Relaxed structures: LiOsCa2O6

Hydrostatic pressure was applied to LiOsCa2O6. The atoms and the lattice relaxed at each pressure.

LiOsCa2O6 (Fm-3m), unstable to distortion according to a learned potential, relaxed in PBE:
{"group": "Fm-3m", "cell": {"a": 7.718}, "sites": [["Ca", "8c", 0.25, 0.25, 0.25], ["Li", "4b", 0, 0, 0.5], ["O", "24e", 0, 0, 0.2436], ["Os", "4a", 0, 0, 0]]}

LiOsCa2O6 (Fm-3m), at 3 GPa, relaxed in PBE:
{"group": "Fm-3m", "cell": {"a": 7.648}, "sites": [["Ca", "8c", 0.25, 0.25, 0.25], ["Li", "4b", 0, 0, 0.5], ["O", "24e", 0, 0, 0.2451], ["Os", "4a", 0, 0, 0]]}

LiOsCa2O6 (Fm-3m), at 6 GPa, relaxed in PBE:
{"group": "Fm-3m", "cell": {"a": 7.586}, "sites": [["Ca", "8c", 0.25, 0.25, 0.25], ["Li", "4b", 0, 0, 0.5], ["O", "24e", 0, 0, 0.2464], ["Os", "4a", 0, 0, 0]]}

LiOsCa2O6 (Fm-3m), at 12 GPa, relaxed in PBE:
{"group": "Fm-3m", "cell": {"a": 7.481}, "sites": [["Ca", "8c", 0.25, 0.25, 0.25], ["Li", "4b", 0, 0, 0.5], ["O", "24e", 0, 0, 0.2486], ["Os", "4a", 0, 0, 0]]}
